Relaxed structures: Y2FeIn8

In Y2FeIn8, one In atom in 24 (site 2 of 3) was replaced by Hg or Pb. All runs used one cell of 33 atoms, in which the atoms and the lattice relaxed.

Y2FeIn8 (Cmmm), not the ground state, relaxed in PBEsol (doubtful):
{"group": "Cmmm", "cell": {"a": 6.366, "b": 6.39, "c": 12.066}, "sites": [["Fe", "2a", 0, 0, 0], ["In", "4f", 0.25, 0.25, 0.5], ["In", "4l", 0, 0.5, 0.3075], ["In", "8m", 0.25, 0.25, 0.1184], ["Y", "4k", 0, 0, 0.3066]]}

Y2FeIn8 (Cmmm), not the ground state, relaxed in r2SCAN (doubtful):
{"group": "Cmmm", "cell": {"a": 6.425, "b": 6.452, "c": 12.188}, "sites": [["Fe", "2a", 0, 0, 0], ["In", "4f", 0.25, 0.25, 0.5], ["In", "4l", 0, 0.5, 0.3068], ["In", "8m", 0.25, 0.25, 0.1175], ["Y", "4k", 0, 0, 0.3059]]}

Hg substituting for In (site 2 of 3) in Y2FeIn8 (Cmmm), 1 in 24, spin-polarized, relaxed in PBEsol (doubtful):
{"group": "Cmm2", "cell": {"a": 6.406, "b": 19.184, "c": 12.025}, "sites": [["Fe", "2a", 0, 0, 0.0007], ["Fe", "4e", 0, 0.3336, 0.0002], ["Hg", "2b", 0, 0.5, 0.3069], ["In", "2b", 0, 0.5, 0.6922], ["In", "4c", 0.25, 0.25, 0.1201], ["In", "4c", 0.25, 0.25, 0.4999], ["In", "4c", 0.25, 0.25, 0.8799], ["In", "4e", 0, 0.1661, 0.3082], ["In", "4e", 0, 0.1665, 0.6908], ["In", "8f", 0.2484, 0.4169, 0.121], ["In", "8f", 0.2486, 0.4172, 0.4983], ["In", "8f", 0.2499, 0.0836, 0.8811], ["Y", "2a", 0, 0, 0.3072], ["Y", "2a", 0, 0, 0.6929], ["Y", "4e", 0, 0.3326, 0.3078], ["Y", "4e", 0, 0.3335, 0.6922]]}

Hg substituting for In (site 2 of 3) in Y2FeIn8 (Cmmm), 1 in 24, spin-polarized, relaxed in r2SCAN (doubtful):
{"group": "Cmm2", "cell": {"a": 6.522, "b": 19.529, "c": 12.14}, "sites": [["Fe", "2a", 0, 0, 0.0006], ["Fe", "4e", 0, 0.3336, 0.0002], ["Hg", "2b", 0, 0.5, 0.3065], ["In", "2b", 0, 0.5, 0.6928], ["In", "4c", 0.25, 0.25, 0.1229], ["In", "4c", 0.25, 0.25, 0.5], ["In", "4c", 0.25, 0.25, 0.8771], ["In", "4e", 0, 0.166, 0.3084], ["In", "4e", 0, 0.1664, 0.6906], ["In", "8f", 0.2483, 0.4172, 0.4987], ["In", "8f", 0.2489, 0.417, 0.1241], ["In", "8f", 0.2495, 0.0834, 0.8777], ["Y", "2a", 0, 0, 0.3112], ["Y", "2a", 0, 0, 0.6886], ["Y", "4e", 0, 0.3326, 0.3112], ["Y", "4e", 0, 0.3334, 0.6886]]}
